Relaxed structures: Sb2STe2

In Sb2STe2, every Sb atom was replaced by Sc, Ga or In. Each began in the structure of Sb2STe2, and the atoms and the lattice relaxed within its symmetry.

Sb2STe2 (R-3m), relaxed in r2SCAN+rVV10 (VASP):
{"group": "R-3m", "cell": {"a": 4.16, "c": 29.971}, "sites": [["S", "3a", 0, 0, 0], ["Sb", "6c", 0, 0, 0.3887], ["Te", "6c", 0, 0, 0.2196]]}

Sb2STe2 (R-3m), relaxed in rev-vdW-DF2 (VASP):
{"group": "R-3m", "cell": {"a": 4.177, "c": 29.515}, "sites": [["S", "3a", 0, 0, 0], ["Sb", "6c", 0, 0, 0.3897], ["Te", "6c", 0, 0, 0.217]]}

Sb2STe2 (R-3m), relaxed in vdW-DF2 (SIESTA):
{"group": "R-3m", "cell": {"a": 4.396, "c": 31.515}, "sites": [["S", "3a", 0, 0, 0], ["Sb", "6c", 0, 0, 0.3898], ["Te", "6c", 0, 0, 0.2198]]}

Sc2STe2 (R-3m), relaxed in r2SCAN+rVV10 (VASP):
{"group": "R-3m", "cell": {"a": 3.927, "c": 29.392}, "sites": [["S", "3a", 0, 0, 0], ["Sc", "6c", 0, 0, 0.3873], ["Te", "6c", 0, 0, 0.2226]]}

Sc2STe2 (R-3m), relaxed in rev-vdW-DF2 (VASP):
{"group": "R-3m", "cell": {"a": 3.879, "c": 29.054}, "sites": [["S", "3a", 0, 0, 0], ["Sc", "6c", 0, 0, 0.3868], ["Te", "6c", 0, 0, 0.2207]]}

Sc2STe2 (R-3m), relaxed in vdW-DF2 (SIESTA):
{"group": "R-3m", "cell": {"a": 4.064, "c": 30.709}, "sites": [["S", "3a", 0, 0, 0], ["Sc", "6c", 0, 0, 0.3868], ["Te", "6c", 0, 0, 0.2255]]}

Ga2STe2 (R-3m), unstable to distortion according to a learned potential, relaxed in rev-vdW-DF2 (VASP):
{"group": "R-3m", "cell": {"a": 3.806, "c": 29.371}, "sites": [["Ga", "6c", 0, 0, 0.387], ["S", "3a", 0, 0, 0], ["Te", "6c", 0, 0, 0.2248]]}

Ga2STe2 (R-3m), unstable to distortion according to a learned potential, relaxed in vdW-DF2 (SIESTA):
{"group": "R-3m", "cell": {"a": 4.078, "c": 30.604}, "sites": [["Ga", "6c", 0, 0, 0.3888], ["S", "3a", 0, 0, 0], ["Te", "6c", 0, 0, 0.2253]]}

In2STe2 (R-3m), unstable to distortion according to a learned potential, relaxed in r2SCAN+rVV10 (VASP):
{"group": "R-3m", "cell": {"a": 4.101, "c": 29.354}, "sites": [["In", "6c", 0, 0, 0.3915], ["S", "3a", 0, 0, 0], ["Te", "6c", 0, 0, 0.222]]}

In2STe2 (R-3m), unstable to distortion according to a learned potential, relaxed in rev-vdW-DF2 (VASP):
{"group": "R-3m", "cell": {"a": 4.103, "c": 28.95}, "sites": [["In", "6c", 0, 0, 0.3919], ["S", "3a", 0, 0, 0], ["Te", "6c", 0, 0, 0.2183]]}

In2STe2 (R-3m), unstable to distortion according to a learned potential, relaxed in vdW-DF2 (SIESTA):
{"group": "R-3m", "cell": {"a": 4.368, "c": 30.064}, "sites": [["In", "6c", 0, 0, 0.393], ["S", "3a", 0, 0, 0], ["Te", "6c", 0, 0, 0.2201]]}

Ga2STe2 (R-3m), held on the lattice of Sb2STe2, relaxed in r2SCAN+rVV10 (VASP):
{"group": "R-3m", "cell": {"a": 4.158, "c": 29.98}, "sites": [["Ga", "6c", 0, 0, 0.3885], ["S", "3a", 0, 0, 0], ["Te", "6c", 0, 0, 0.2348]]}

Ga2STe2 (R-3m), held on the lattice of Sb2STe2, relaxed in rev-vdW-DF2 (VASP):
{"group": "R-3m", "cell": {"a": 4.177, "c": 29.511}, "sites": [["Ga", "6c", 0, 0, 0.3892], ["S", "3a", 0, 0, 0], ["Te", "6c", 0, 0, 0.2319]]}

Ga2STe2 (R-3m), held on the lattice of Sb2STe2, relaxed in vdW-DF2 (SIESTA):
{"group": "R-3m", "cell": {"a": 4.396, "c": 31.459}, "sites": [["Ga", "6c", 0, 0, 0.3892], ["S", "3a", 0, 0, 0], ["Te", "6c", 0, 0, 0.2325]]}
